Orthorhombic MoAg2 from first principles

MoAg2 was modelled from MoPt2 (Immm) by replacing Pt by Ag.

Structure relaxed by r2SCAN in the program VASP. Also run on that structure: MS2 (VASP). Relaxed separately: PBEsol (VASP) and the machine-learned potential PET-OMat-S.

Computing times, on virtual CPUs of a shared Intel Xeon server
Method | k-points | One run
r2SCAN (VASP) | 13×13×13 | not given
r2SCAN (GPAW) | 13×13×13 | 9.4 min on 8 CPUs
PBEsol (VASP) | 13×13×13 | not given
MS2 (VASP) | 13×13×13 | not given
PET-OMat-S | n/a | under 1 s on 1 CPU
One run is the wall time to compute the 3-atom cell from scratch, at fixed geometry with those k-points, plus any analysis of its bands, orbitals and charges, which differs between methods.

A machine-learned potential finds that this structure, once disturbed, distorts and gains at least 76 meV per atom. r2SCAN tends to overstate a metal's moments. The density of states is a broadened average over interpolated bands, and can be 20% or more from the value at the Fermi level itself. Bulk MoAg2 was computed with parallel spins. At its relaxed geometry under PBEsol, the lower of two antiparallel starts ends within 15 meV per magnetic atom, so the true order is left open. That test may not hold for r2SCAN, which finds much larger moments.

The crystal is orthorhombic (Immm). Its primitive cell in POSCAR format:
MoAg2
1.0
-2.6731 0 0
0 4.3535 0
1.3365 -2.1767 -4.291
Mo Ag
1 2
Direct
0 0 0
0.3349 0.3349 0.6698
0.6651 0.6651 0.3302

Formation energy (eV/atom): r2SCAN gives 0.658, PBEsol gives 0.597, PET-OMat-S gives 0.604
Spin moment per atom (μB): r2SCAN gives 0.34, PBEsol gives 0.21, MS2 gives 0.24
Volume per atom (Å³): r2SCAN gives 16.64, PBEsol gives 16.06, PET-OMat-S gives 16.79
Bulk modulus (GPa): PBEsol gives 167, PET-OMat-S gives 137
Density of states at E_F (states/eV per atom): r2SCAN gives 0.69, PBEsol gives 1.00, MS2 gives 0.71
Shear modulus (GPa): PBEsol gives 40, PET-OMat-S gives 36

It has no band gap in r2SCAN, and the states at the Fermi level are mainly Mo d.

At 0 K, PBEsol finds no imaginary vibration at the zone centre, though PET-OMat-S finds it unstable, with imaginary vibration in a supercell of 48 atoms (down to 191i cm⁻¹). In r2SCAN it is unstable against its elements.